Relaxed structures: HfTi3O8

A uniaxial stress strained HfTi3O8 along [001]. Positive strain is tensile. Indices refer to the conventional cell of the ordered crystal (C2/m). On the tetragonal axes of the simpler crystal in which Ti and Hf aren't told apart, [001] is of the type <100>. The atoms and the rest of the lattice relaxed, so that the only stress is the imposed one.

HfTi3O8 (C2/m), -1.5% uniaxial strain along [001], relaxed in PBE:
{"group": "C2/m", "cell": {"a": 9.46, "b": 6.092, "c": 4.637, "beta": 90.44}, "sites": [["Hf", "2d", 0, 0.5, 0.5], ["O", "4i", 0.1549, 0.5, 0.1832], ["O", "4i", 0.1578, 0, 0.2038], ["O", "8j", 0.0981, 0.2363, 0.7033], ["Ti", "2c", 0, 0, 0.5], ["Ti", "4e", 0.25, 0.25, 0]]}

HfTi3O8 (C2/m), -0.75% uniaxial strain along [001], relaxed in PBE:
{"group": "C2/m", "cell": {"a": 9.419, "b": 6.087, "c": 4.672, "beta": 90.43}, "sites": [["Hf", "2d", 0, 0.5, 0.5], ["O", "4i", 0.1537, 0.5, 0.1809], ["O", "4i", 0.1569, 0, 0.2015], ["O", "8j", 0.0991, 0.2362, 0.7011], ["Ti", "2c", 0, 0, 0.5], ["Ti", "4e", 0.25, 0.25, 0]]}

HfTi3O8 (C2/m), +0.75% uniaxial strain along [001], relaxed in PBE:
{"group": "C2/m", "cell": {"a": 9.337, "b": 6.074, "c": 4.743, "beta": 90.42}, "sites": [["Hf", "2d", 0, 0.5, 0.5], ["O", "4i", 0.1516, 0.5, 0.1771], ["O", "4i", 0.1552, 0, 0.1973], ["O", "8j", 0.101, 0.2361, 0.6972], ["Ti", "2c", 0, 0, 0.5], ["Ti", "4e", 0.25, 0.25, 0]]}

HfTi3O8 (C2/m), +1.5% uniaxial strain along [001], relaxed in PBE:
{"group": "C2/m", "cell": {"a": 9.297, "b": 6.067, "c": 4.778, "beta": 90.41}, "sites": [["Hf", "2d", 0, 0.5, 0.5], ["O", "4i", 0.1507, 0.5, 0.1755], ["O", "4i", 0.1544, 0, 0.1953], ["O", "8j", 0.1018, 0.2361, 0.6954], ["Ti", "2c", 0, 0, 0.5], ["Ti", "4e", 0.25, 0.25, 0]]}

HfTi3O8 (C2/m), +1.5% uniaxial strain along [001], other dimensions held, relaxed in PBE:
{"group": "C2/m", "cell": {"a": 9.378, "b": 6.08, "c": 4.778, "beta": 90.43}, "sites": [["Hf", "2d", 0, 0.5, 0.5], ["O", "4i", 0.1517, 0.5, 0.1772], ["O", "4i", 0.1555, 0, 0.1961], ["O", "8j", 0.1007, 0.2361, 0.6966], ["Ti", "2c", 0, 0, 0.5], ["Ti", "4e", 0.25, 0.25, 0]]}
